Tl5CoF8 (R-3m)

The starting structure is that of Li5CuF8 (R-3m), with Cu replaced by Co, and Li replaced by Tl.

Method
VASP relaxed the atoms and the lattice in PBE+U, with PBE PAW potentials (F, Co, Tl_d), a 520 eV cutoff, Gaussian smearing of 0.05 eV, U = 3.32 eV on Co d and 3×3×2 k-points along the computed cell's own vectors. r2SCAN was run once at that geometry, with no U, from the same starting spins. The spins are collinear and spin–orbit coupling is left out, so no moment has an orbital part. An atom's moment is the part within a sphere round it, so the atoms' moments needn't add up to the cell's. In a test, such moments on V to Ni lay typically 0.2 to 0.4 μB from measured ordered moments. In a test, a search of spin orders like the one below ended with antiparallel spins for three in four known antiferromagnets, and with parallel ones for seven in eight ferromagnets.

Computing times, on virtual CPUs of a shared server
Method | k-points | Work | Runs | Total CPU time
PBE+U (VASP) | 3×3×2 | 1 cell of 28 atoms, relaxed | 21 | 31 h
r2SCAN (VASP) | 3×3×2 | 1 cell of 28 atoms, fixed geometry | 1 | 3.1 h
A total includes any relaxation, mostly from another method's geometry, and further runs for band edges, spin states, other properties or references, whose cells and meshes can differ.

A machine-learned potential finds that the relaxed structure, once disturbed, distorts and gains about 12 meV per atom or more. The PBE+U formation energy is against the pure elements, each relaxed by the same method but with no U on Co. It includes the fitted corrections of Wang et al. (2021) that the Materials Project uses: −0.462 eV for each F and −1.638 eV for each Co. In a test on known compounds, such values lay typically 0.05 eV per atom from measured enthalpies, and over 0.18 in one case of ten. It doesn't show whether the crystal is stable against other compounds.

Structure
The crystal is trigonal (R-3m). Its 28-atom cell in JSON:
{"lattice_angstrom": [[3.8443, 2.2195, 6.169], [-3.8443, 6.6585, 0.0], [-7.6886, -4.439, 6.169]], "species": ["F", "F", "F", "F", "F", "F", "F", "F", "F", "F", "F", "F", "F", "F", "F", "F", "Co", "Co", "Tl", "Tl", "Tl", "Tl", "Tl", "Tl", "Tl", "Tl", "Tl", "Tl"], "fractional": [[0.1805, 0.1819, 0.4993], [0.5019, 0.0, 0.751], [0.1805, 0.8181, 0.4993], [0.0015, 0.0, 0.3188], [0.9985, 0.0, 0.6812], [0.8195, 0.1819, 0.5007], [0.4981, 0.0, 0.249], [0.8195, 0.8181, 0.5007], [0.6805, 0.6819, 0.9993], [0.0019, 0.5, 0.251], [0.6805, 0.3181, 0.9993], [0.5015, 0.5, 0.8188], [0.4985, 0.5, 0.1812], [0.3195, 0.6819, 0.0007], [0.9981, 0.5, 0.749], [0.3195, 0.3181, 0.0007], [0.0, 0.0, 0.5], [0.5, 0.5, 0.0], [0.7578, 0.0, 0.8789], [0.5, 0.0, 0.5], [0.75, 0.75, 0.25], [0.2422, 0.0, 0.1211], [0.75, 0.25, 0.25], [0.2578, 0.5, 0.3789], [0.0, 0.5, 0.0], [0.25, 0.25, 0.75], [0.7422, 0.5, 0.6211], [0.25, 0.75, 0.75]]}

Spin moments in μB, in the same order of atoms:
PBE+U: 0.10 0.00 0.10 0.10 0.10 0.10 0.00 0.10 −0.10 0.00 −0.10 −0.10 −0.10 −0.10 0.00 −0.10 3.22 −3.22 0.00 0.01 0.00 0.00 0.00 0.00 −0.01 0.00 0.00 0.00
r2SCAN: 0.11 0.00 0.11 0.11 0.11 0.11 0.00 0.11 −0.11 0.00 −0.11 −0.11 −0.11 −0.11 0.00 −0.11 3.19 −3.19 0.00 0.01 0.00 0.00 0.00 0.00 −0.01 0.00 0.00 0.00

Results
Net spin moment of the 28-atom cell: PBE+U gives 0.00 μB, r2SCAN gives 0.00 μB
Formation energy: PBE+U gives −2.063 eV/atom
Volume: PBE+U gives 22.56 Å³ per atom

In PBE+U the state given has antiparallel spins that cancel, and a gap at the computed k-points. Its spins started with sizes of 4 μB on Co. The cell was doubled to hold this order. The crystal was first relaxed from a start with parallel spins, and two other patterns of signs were then tried at that geometry. The lower lay 2 meV per atom of Co below the first state, so it was relaxed in its turn and is the one given. The first had parallel spins, with a net moment of 8.00 μB for this cell. So small a difference leaves the true order open. The same was done from low starting moments on Co, which ended 33 meV per atom higher, with no moment on Co. The relaxation kept the symmetry of the atoms and their starting spins. Any distortions of under 0.02 Å were then averaged out.